Relaxed structures: Na2Mn2PAs

In Na2Mn2PAs, every Na atom was replaced by Li, K, Cd or Pb. Each began in the structure of Na2Mn2PAs, and the atoms and the lattice relaxed within its symmetry.

Na2Mn2PAs (P4mm), spin-polarized, relaxed in PBE (VASP):
{"group": "P4mm", "cell": {"a": 4.04, "c": 6.985}, "sites": [["As", "1b", 0.5, 0.5, 0.2065], ["Mn", "2c", 0, 0.5, 0.9923], ["Na", "1a", 0, 0, 0.359], ["Na", "1b", 0.5, 0.5, 0.6471], ["P", "1a", 0, 0, 0.8028]]}

Na2Mn2PAs (P4mm), spin-polarized, relaxed in PBEsol (SIESTA):
{"group": "P4mm", "cell": {"a": 3.986, "c": 6.916}, "sites": [["As", "1b", 0.5, 0.5, 0.2085], ["Mn", "2c", 0, 0.5, 0.9921], ["Na", "1a", 0, 0, 0.3585], ["Na", "1b", 0.5, 0.5, 0.6473], ["P", "1a", 0, 0, 0.8015]]}

Li2Mn2PAs (started in P4mm), spin-polarized, relaxed in PBEsol (SIESTA):
{"group": "Pmm2", "cell": {"a": 3.786, "b": 3.787, "c": 6.259}, "sites": [["As", "1d", 0.5, 0.5, 0.7592], ["Li", "1a", 0, 0, 0.6491], ["Li", "1d", 0.5, 0.5, 0.3435], ["Mn", "1b", 0, 0.5, 0.0087], ["Mn", "1c", 0.5, 0, 0.0086], ["P", "1a", 0, 0, 0.231]]}

Cd2Mn2PAs (P4mm), spin-polarized, relaxed in PBEsol (SIESTA):
{"group": "P4mm", "cell": {"a": 4.044, "c": 6.104}, "sites": [["As", "1b", 0.5, 0.5, 0.2297], ["Cd", "1a", 0, 0, 0.3462], ["Cd", "1b", 0.5, 0.5, 0.6644], ["Mn", "2c", 0, 0.5, 0.9876], ["P", "1a", 0, 0, 0.7845]]}

Pb2Mn2PAs (Pmm2), spin-polarized, unstable to distortion according to a learned potential, relaxed in PBEsol (SIESTA):
{"group": "Pmm2", "cell": {"a": 4.054, "b": 4.057, "c": 7.351}, "sites": [["As", "1d", 0.5, 0.5, 0.1738], ["Mn", "1b", 0, 0.5, 0.9853], ["Mn", "1c", 0.5, 0, 0.9857], ["P", "1a", 0, 0, 0.8386], ["Pb", "1a", 0, 0, 0.3643], ["Pb", "1d", 0.5, 0.5, 0.6522]]}

Pb2Mn2PAs (P4mm), held on the lattice of Na2Mn2PAs, spin-polarized, relaxed in PBE (VASP):
{"group": "P4mm", "cell": {"a": 4.044, "c": 6.985}, "sites": [["As", "1b", 0.5, 0.5, 0.1737], ["Mn", "2c", 0, 0.5, 0.9855], ["P", "1a", 0, 0, 0.8436], ["Pb", "1a", 0, 0, 0.3575], ["Pb", "1b", 0.5, 0.5, 0.6542]]}

Pb2Mn2PAs (P4mm), held on the lattice of Na2Mn2PAs, spin-polarized, relaxed in PBEsol (SIESTA):
{"group": "P4mm", "cell": {"a": 3.986, "c": 6.915}, "sites": [["As", "1b", 0.5, 0.5, 0.1759], ["Mn", "2c", 0, 0.5, 0.9857], ["P", "1a", 0, 0, 0.8398], ["Pb", "1a", 0, 0, 0.3581], ["Pb", "1b", 0.5, 0.5, 0.6548]]}
